Relaxed structures: Mg2AgGaTe4

A uniaxial stress strained Mg2AgGaTe4 along [001]. Positive strain is tensile. The atoms and the rest of the lattice relaxed, so that the only stress is the imposed one.

Mg2AgGaTe4 (I-42m), relaxed in r2SCAN+SOC (our DFT code):
{"group": "I-42m", "cell": {"a": 6.435, "c": 12.472}, "sites": [["Ag", "2a", 0, 0, 0], ["Ga", "2b", 0, 0, 0.5], ["Mg", "4d", 0, 0.5, 0.25], ["Te", "8i", 0.2381, 0.2381, 0.6209]]}

Mg2AgGaTe4 (I-42m), relaxed in TM (VASP):
{"group": "I-42m", "cell": {"a": 6.386, "c": 12.35}, "sites": [["Ag", "2a", 0, 0, 0], ["Ga", "2b", 0, 0, 0.5], ["Mg", "4d", 0, 0.5, 0.25], ["Te", "8i", 0.2391, 0.2391, 0.6205]]}

Mg2AgGaTe4 (I-42m), relaxed in HISS (our DFT code):
{"group": "I-42m", "cell": {"a": 6.421, "c": 12.429}, "sites": [["Ag", "2a", 0, 0, 0], ["Ga", "2b", 0, 0, 0.5], ["Mg", "4d", 0, 0.5, 0.25], ["Te", "8i", 0.2361, 0.2361, 0.6208]]}

Mg2AgGaTe4 (I-42m), relaxed in AM05 (SIESTA):
{"group": "I-42m", "cell": {"a": 6.406, "c": 12.548}, "sites": [["Ag", "2a", 0, 0, 0], ["Ga", "2b", 0, 0, 0.5], ["Mg", "4d", 0, 0.5, 0.25], ["Te", "8i", 0.2412, 0.2412, 0.6195]]}

Mg2AgGaTe4 (I-42m), +1.5% uniaxial strain along [001], relaxed in HSE06 (our DFT code):
{"group": "I-42m", "cell": {"a": 6.403, "c": 12.667}, "sites": [["Ag", "2a", 0, 0, 0], ["Ga", "2b", 0, 0, 0.5], ["Mg", "4d", 0, 0.5, 0.25], ["Te", "8i", 0.2375, 0.2375, 0.6209]]}

Mg2AgGaTe4 (I-42m), +1.5% uniaxial strain along [001], relaxed in PBEsol (our DFT code):
{"group": "I-42m", "cell": {"a": 6.325, "c": 12.664}, "sites": [["Ag", "2a", 0, 0, 0], ["Ga", "2b", 0, 0, 0.5], ["Mg", "4d", 0, 0.5, 0.25], ["Te", "8i", 0.241, 0.241, 0.6194]]}

Mg2AgGaTe4 (I-42m), +1.5% uniaxial strain along [001], relaxed in r2SCAN (our DFT code):
{"group": "I-42m", "cell": {"a": 6.397, "c": 12.654}, "sites": [["Ag", "2a", 0, 0, 0], ["Ga", "2b", 0, 0, 0.5], ["Mg", "4d", 0, 0.5, 0.25], ["Te", "8i", 0.2381, 0.2381, 0.6207]]}

Mg2AgGaTe4 (I-42m), +1.5% uniaxial strain along [001], relaxed in LDA (VASP):
{"group": "I-42m", "cell": {"a": 6.258, "c": 12.576}, "sites": [["Ag", "2a", 0, 0, 0], ["Ga", "2b", 0, 0, 0.5], ["Mg", "4d", 0, 0.5, 0.25], ["Te", "8i", 0.2418, 0.2418, 0.6193]]}

Mg2AgGaTe4 (I-42m), +1.5% uniaxial strain along [001], relaxed in r2SCAN+SOC (our DFT code):
{"group": "I-42m", "cell": {"a": 6.398, "c": 12.659}, "sites": [["Ag", "2a", 0, 0, 0], ["Ga", "2b", 0, 0, 0.5], ["Mg", "4d", 0, 0.5, 0.25], ["Te", "8i", 0.2383, 0.2383, 0.6207]]}

Mg2AgGaTe4 (I-42m), +1.5% uniaxial strain along [001], relaxed in TM (VASP):
{"group": "I-42m", "cell": {"a": 6.35, "c": 12.535}, "sites": [["Ag", "2a", 0, 0, 0], ["Ga", "2b", 0, 0, 0.5], ["Mg", "4d", 0, 0.5, 0.25], ["Te", "8i", 0.2392, 0.2392, 0.6203]]}

Mg2AgGaTe4 (I-42m), +1.5% uniaxial strain along [001], relaxed in HISS (our DFT code):
{"group": "I-42m", "cell": {"a": 6.384, "c": 12.614}, "sites": [["Ag", "2a", 0, 0, 0], ["Ga", "2b", 0, 0, 0.5], ["Mg", "4d", 0, 0.5, 0.25], ["Te", "8i", 0.2363, 0.2363, 0.6206]]}

Mg2AgGaTe4 (I-42m), +1.5% uniaxial strain along [001], relaxed in AM05 (SIESTA):
{"group": "I-42m", "cell": {"a": 6.368, "c": 12.74}, "sites": [["Ag", "2a", 0, 0, 0], ["Ga", "2b", 0, 0, 0.5], ["Mg", "4d", 0, 0.5, 0.25], ["Te", "8i", 0.2415, 0.2415, 0.6194]]}

Mg2AgGaTe4 (I-42m), +3% uniaxial strain along [001], relaxed in HSE06 (our DFT code):
{"group": "I-42m", "cell": {"a": 6.367, "c": 12.854}, "sites": [["Ag", "2a", 0, 0, 0], ["Ga", "2b", 0, 0, 0.5], ["Mg", "4d", 0, 0.5, 0.25], ["Te", "8i", 0.2377, 0.2377, 0.6207]]}

Mg2AgGaTe4 (I-42m), +3% uniaxial strain along [001], relaxed in PBEsol (our DFT code):
{"group": "I-42m", "cell": {"a": 6.289, "c": 12.851}, "sites": [["Ag", "2a", 0, 0, 0], ["Ga", "2b", 0, 0, 0.5], ["Mg", "4d", 0, 0.5, 0.25], ["Te", "8i", 0.2412, 0.2412, 0.6193]]}

Mg2AgGaTe4 (I-42m), +3% uniaxial strain along [001], relaxed in r2SCAN (our DFT code):
{"group": "I-42m", "cell": {"a": 6.361, "c": 12.841}, "sites": [["Ag", "2a", 0, 0, 0], ["Ga", "2b", 0, 0, 0.5], ["Mg", "4d", 0, 0.5, 0.25], ["Te", "8i", 0.2383, 0.2383, 0.6206]]}

Mg2AgGaTe4 (I-42m), +3% uniaxial strain along [001], relaxed in LDA (VASP):
{"group": "I-42m", "cell": {"a": 6.221, "c": 12.761}, "sites": [["Ag", "2a", 0, 0, 0], ["Ga", "2b", 0, 0, 0.5], ["Mg", "4d", 0, 0.5, 0.25], ["Te", "8i", 0.242, 0.242, 0.6191]]}

Mg2AgGaTe4 (I-42m), +3% uniaxial strain along [001], relaxed in r2SCAN+SOC (our DFT code):
{"group": "I-42m", "cell": {"a": 6.361, "c": 12.846}, "sites": [["Ag", "2a", 0, 0, 0], ["Ga", "2b", 0, 0, 0.5], ["Mg", "4d", 0, 0.5, 0.25], ["Te", "8i", 0.2385, 0.2385, 0.6206]]}

Mg2AgGaTe4 (I-42m), +3% uniaxial strain along [001], relaxed in TM (VASP):
{"group": "I-42m", "cell": {"a": 6.314, "c": 12.721}, "sites": [["Ag", "2a", 0, 0, 0], ["Ga", "2b", 0, 0, 0.5], ["Mg", "4d", 0, 0.5, 0.25], ["Te", "8i", 0.2394, 0.2394, 0.6202]]}

Mg2AgGaTe4 (I-42m), +3% uniaxial strain along [001], relaxed in HISS (our DFT code):
{"group": "I-42m", "cell": {"a": 6.348, "c": 12.801}, "sites": [["Ag", "2a", 0, 0, 0], ["Ga", "2b", 0, 0, 0.5], ["Mg", "4d", 0, 0.5, 0.25], ["Te", "8i", 0.2365, 0.2365, 0.6204]]}

Mg2AgGaTe4 (I-42m), +3% uniaxial strain along [001], relaxed in AM05 (SIESTA):
{"group": "I-42m", "cell": {"a": 6.33, "c": 12.928}, "sites": [["Ag", "2a", 0, 0, 0], ["Ga", "2b", 0, 0, 0.5], ["Mg", "4d", 0, 0.5, 0.25], ["Te", "8i", 0.2418, 0.2418, 0.6192]]}

Mg2AgGaTe4 (I-42m), +4.5% uniaxial strain along [001], relaxed in HSE06 (our DFT code):
{"group": "I-42m", "cell": {"a": 6.332, "c": 13.041}, "sites": [["Ag", "2a", 0, 0, 0], ["Ga", "2b", 0, 0, 0.5], ["Mg", "4d", 0, 0.5, 0.25], ["Te", "8i", 0.2379, 0.2379, 0.6206]]}

Mg2AgGaTe4 (I-42m), +4.5% uniaxial strain along [001], relaxed in PBEsol (our DFT code):
{"group": "I-42m", "cell": {"a": 6.254, "c": 13.038}, "sites": [["Ag", "2a", 0, 0, 0], ["Ga", "2b", 0, 0, 0.5], ["Mg", "4d", 0, 0.5, 0.25], ["Te", "8i", 0.2414, 0.2414, 0.6192]]}

Mg2AgGaTe4 (I-42m), +4.5% uniaxial strain along [001], relaxed in r2SCAN (our DFT code):
{"group": "I-42m", "cell": {"a": 6.326, "c": 13.028}, "sites": [["Ag", "2a", 0, 0, 0], ["Ga", "2b", 0, 0, 0.5], ["Mg", "4d", 0, 0.5, 0.25], ["Te", "8i", 0.2385, 0.2385, 0.6204]]}

Mg2AgGaTe4 (I-42m), +4.5% uniaxial strain along [001], relaxed in LDA (VASP):
{"group": "I-42m", "cell": {"a": 6.187, "c": 12.947}, "sites": [["Ag", "2a", 0, 0, 0], ["Ga", "2b", 0, 0, 0.5], ["Mg", "4d", 0, 0.5, 0.25], ["Te", "8i", 0.2422, 0.2422, 0.619]]}

Mg2AgGaTe4 (I-42m), +4.5% uniaxial strain along [001], relaxed in r2SCAN+SOC (our DFT code):
{"group": "I-42m", "cell": {"a": 6.326, "c": 13.033}, "sites": [["Ag", "2a", 0, 0, 0], ["Ga", "2b", 0, 0, 0.5], ["Mg", "4d", 0, 0.5, 0.25], ["Te", "8i", 0.2387, 0.2387, 0.6204]]}

Mg2AgGaTe4 (I-42m), +4.5% uniaxial strain along [001], relaxed in TM (VASP):
{"group": "I-42m", "cell": {"a": 6.273, "c": 12.906}, "sites": [["Ag", "2a", 0, 0, 0], ["Ga", "2b", 0, 0, 0.5], ["Mg", "4d", 0, 0.5, 0.25], ["Te", "8i", 0.2396, 0.2396, 0.6201]]}

Mg2AgGaTe4 (I-42m), +4.5% uniaxial strain along [001], relaxed in HISS (our DFT code):
{"group": "I-42m", "cell": {"a": 6.313, "c": 12.987}, "sites": [["Ag", "2a", 0, 0, 0], ["Ga", "2b", 0, 0, 0.5], ["Mg", "4d", 0, 0.5, 0.25], ["Te", "8i", 0.2367, 0.2367, 0.6203]]}

Mg2AgGaTe4 (I-42m), +4.5% uniaxial strain along [001], relaxed in AM05 (SIESTA):
{"group": "I-42m", "cell": {"a": 6.296, "c": 13.116}, "sites": [["Ag", "2a", 0, 0, 0], ["Ga", "2b", 0, 0, 0.5], ["Mg", "4d", 0, 0.5, 0.25], ["Te", "8i", 0.2419, 0.2419, 0.6191]]}

Mg2AgGaTe4 (I-42m), +4.5% uniaxial strain along [001], other dimensions held, relaxed in HSE06 (our DFT code):
{"group": "I-42m", "cell": {"a": 6.44, "c": 13.041}, "sites": [["Ag", "2a", 0, 0, 0], ["Ga", "2b", 0, 0, 0.5], ["Mg", "4d", 0, 0.5, 0.25], ["Te", "8i", 0.2369, 0.2369, 0.6206]]}

Mg2AgGaTe4 (I-42m), +4.5% uniaxial strain along [001], other dimensions held, relaxed in PBEsol (our DFT code):
{"group": "I-42m", "cell": {"a": 6.363, "c": 13.038}, "sites": [["Ag", "2a", 0, 0, 0], ["Ga", "2b", 0, 0, 0.5], ["Mg", "4d", 0, 0.5, 0.25], ["Te", "8i", 0.2409, 0.2409, 0.6189]]}

Mg2AgGaTe4 (I-42m), +4.5% uniaxial strain along [001], other dimensions held, relaxed in r2SCAN (our DFT code):
{"group": "I-42m", "cell": {"a": 6.435, "c": 13.028}, "sites": [["Ag", "2a", 0, 0, 0], ["Ga", "2b", 0, 0, 0.5], ["Mg", "4d", 0, 0.5, 0.25], ["Te", "8i", 0.2377, 0.2377, 0.6203]]}

Mg2AgGaTe4 (I-42m), +4.5% uniaxial strain along [001], other dimensions held, relaxed in LDA (VASP):
{"group": "I-42m", "cell": {"a": 6.294, "c": 12.947}, "sites": [["Ag", "2a", 0, 0, 0], ["Ga", "2b", 0, 0, 0.5], ["Mg", "4d", 0, 0.5, 0.25], ["Te", "8i", 0.2418, 0.2418, 0.6187]]}

Mg2AgGaTe4 (I-42m), +4.5% uniaxial strain along [001], other dimensions held, relaxed in r2SCAN+SOC (our DFT code):
{"group": "I-42m", "cell": {"a": 6.435, "c": 13.033}, "sites": [["Ag", "2a", 0, 0, 0], ["Ga", "2b", 0, 0, 0.5], ["Mg", "4d", 0, 0.5, 0.25], ["Te", "8i", 0.2379, 0.2379, 0.6204]]}

Mg2AgGaTe4 (I-42m), +4.5% uniaxial strain along [001], other dimensions held, relaxed in TM (VASP):
{"group": "I-42m", "cell": {"a": 6.386, "c": 12.906}, "sites": [["Ag", "2a", 0, 0, 0], ["Ga", "2b", 0, 0, 0.5], ["Mg", "4d", 0, 0.5, 0.25], ["Te", "8i", 0.2389, 0.2389, 0.6199]]}

Mg2AgGaTe4 (I-42m), +4.5% uniaxial strain along [001], other dimensions held, relaxed in HISS (our DFT code):
{"group": "I-42m", "cell": {"a": 6.421, "c": 12.987}, "sites": [["Ag", "2a", 0, 0, 0], ["Ga", "2b", 0, 0, 0.5], ["Mg", "4d", 0, 0.5, 0.25], ["Te", "8i", 0.2356, 0.2356, 0.6202]]}

Mg2AgGaTe4 (I-42m), +4.5% uniaxial strain along [001], other dimensions held, relaxed in AM05 (SIESTA):
{"group": "I-42m", "cell": {"a": 6.406, "c": 13.116}, "sites": [["Ag", "2a", 0, 0, 0], ["Ga", "2b", 0, 0, 0.5], ["Mg", "4d", 0, 0.5, 0.25], ["Te", "8i", 0.2413, 0.2413, 0.6189]]}
